Crystal record: PbAg2O2 (I41/amd)

PbAg2O2 was derived from SrAg2O2 (I41/amd; itself made from BaCu2O2 by substitution) by replacing Sr by Pb.

Method
The geometry is from r2SCAN (our DFT code, 500 eV cutoff) under symmetry constraints. Single-point runs followed with the hybrid HSE06@PBE (GPAW). Values from PBEsol (our DFT code) follow a separate relaxation.

Computing times, on virtual CPUs of a shared Intel Xeon (Granite Rapids) server
Method | k-points | One run
r2SCAN (our DFT code) | 6×6×6 | 38 s on 1 CPU
r2SCAN (VASP) | 6×6×6 | not given
PBEsol (our DFT code) | 6×6×6 | 25 s on 1 CPU
r2SCAN+rVV10 (VASP) | 6×6×6 | not given
HSE06@PBE (GPAW) | 4×4×4 | not given
One run is the wall time to compute the 10-atom cell from scratch, at fixed geometry with those k-points, plus any analysis of its bands, orbitals and charges, which differs between methods.

A machine-learned potential finds that this structure, once disturbed, distorts and gains at least 99 meV per atom. Spin-orbit coupling is left out of the properties listed below, though the crystal holds Pb.

Structure
The crystal is tetragonal (I41/amd). Its primitive cell in fractional coordinates:
a, b, c = 6.656, 6.656, 6.656 Å; α, β, γ = 130.04°, 130.04°, 73.34°
O 0.7702 0.7702 0
O 0.5202 0.0202 0.5
O 0.9798 0.4798 0.5
O 0.2298 0.2298 0
Pb 0 0 0
Pb 0.75 0.25 0.5
Ag 0.375 0.625 0.25
Ag 0.875 0.625 0.25
Ag 0.375 0.125 0.75
Ag 0.375 0.625 0.75

Pb has 6 O at 2.45 to 2.82 Å.

Properties
Band gap (eV): r2SCAN gives 1.23, HSE06@PBE gives 1.89, PBEsol gives 0.78
Formation energy (eV/atom): r2SCAN gives −0.457, PBEsol gives −0.376
Volume per atom (Å³): r2SCAN gives 16.87, PBEsol gives 16.50
Harmonic-mean electron mass (m_e): r2SCAN gives 0.319, PBEsol gives 0.287
Highest TO phonon at Γ (cm⁻¹): r2SCAN gives 515, PBEsol gives 520

In r2SCAN the gap is indirect; the valence edge is mainly O p and Ag d.

Stability
At 0 K, r2SCAN finds it unstable, with imaginary vibration at the zone centre (down to 217i cm⁻¹).